Computed properties of LiH3NCl (P21)

This crystal was built from LiH3NI (P21) by replacing I by Cl.

Method
HSE06+D3: hybrid DFT (VASP), gave the structure
r2SCAN+D3(BJ): meta-GGA DFT (VASP), relaxed for itself
MACE-MPA-0+D3(BJ): machine-learned potential, relaxed for itself
OFR2: meta-GGA DFT (VASP), at the HSE06+D3 geometry

Computing times, on virtual CPUs of a shared Intel Xeon server
Method | k-points | One run
HSE06+D3 (VASP) | 4×3×3 | 6.5 min on 1 CPU
r2SCAN+D3(BJ) (VASP) | 6×4×4 | 3.6 min on 1 CPU
OFR2 (VASP) | 6×4×4 | 2.1 min on 1 CPU
DD-RSH-CAM (VASP) | 3×2×2 | 86 s on 1 CPU
HSE06+BSE (VASP) | 6×4×4 | 22 min on 16 CPUs
MACE-MPA-0+D3(BJ) | n/a | under 1 s on 1 CPU
One run is the wall time to compute the 12-atom cell from scratch, at fixed geometry with those k-points, plus any analysis of its bands, orbitals and charges, which differs between methods. One run of DD-RSH-CAM (VASP) leaves out the run for its permittivity. Semilocal runs correct the energies, forces and stresses of HSE06+D3 (VASP) for a coarse k-mesh, and a single run's time leaves them out. The time of a method with +BSE in its name includes its semilocal bands and screening, but not the run whose gap it borrows.

HSE06+D3 (VASP): In tests on layered crystals, this functional mostly had a layer's own lattice within 1%, but put the layers 2 to 3% too far apart. OFR2 is an orbital-free form of r2SCAN, made for metals, which takes the density's Laplacian in place of the kinetic energy density. OFR2 typically makes a semiconductor's gap 1.0 eV too narrow. The HSE06+D3 k-mesh is coarse, which can put its gap about 0.05 eV off.

Structure
Monoclinic, P21 (No. 4), with a = 3.811 Å, b = 5.508 Å, c = 6.789 Å, β = 102.9°
H 2a (0.230, 0.614, 0.207), 2a (0.182, 0.798, 0.014), 2a (0.160, 0.230, 0.892)
Li 2a (0.193, 0.025, 0.364)
N 2a (0.106, 0.770, 0.146)
Cl 2a (0.678, 0.281, 0.335)

Li has 3 Cl at 2.37 to 2.40 and 1 N at 2.01 Å.

Properties
Property | HSE06+D3 | r2SCAN+D3(BJ) | MACE-MPA-0+D3(BJ) | OFR2
Band gap (eV) | 6.58 | 5.76 | n/a | 5.12
Formation energy (eV/atom) | n/a | −0.991 | −1.033 | n/a
Volume per atom (Å³) | 11.58 | 11.23 | 11.79 | n/a
Bulk modulus (GPa) | n/a | n/a | 20 | n/a
Harmonic-mean electron mass (m_e) | 0.513 | 0.518 | n/a | 0.524
Harmonic-mean hole mass (m_e) | 1.75 | 1.76 | n/a | 1.75

In HSE06+D3 the gap is direct; the valence edge is mainly Cl p and N p. The hybrid DD-RSH-CAM in the program VASP disagrees on the band gap, giving 9.02 eV. Excitons were added by the Bethe-Salpeter equation (HSE06+BSE, in VASP), on PBEsol bands moved rigidly to the gap of HSE06+D3. In tests, such excitons' binding energies lay up to 35% above those of published calculations. The ions are held still. In a polar crystal their screening weakens the real binding, at times severalfold if it is well under 1 eV. The equation's k-mesh and limited bands can put its refractive index 5% off, or 10% near the absorption edge. HSE06's gap is often 1 to 3 eV too narrow in a wide-gap crystal, and about 1 eV in a thin film, which puts the excitons too low by as much, and an index up to 15% too high. In HSE06+BSE, the lowest direct exciton's binding energy is 1.19 eV, the lowest bright exciton's energy is 5.39 eV and the mean refractive index at 589 nm is 1.71. The binding energy counts from the smallest direct gap, and that exciton is bright.

Stability
At 0 K, rev-vdW-DF2 in the program VASP finds no imaginary vibration at the zone centre.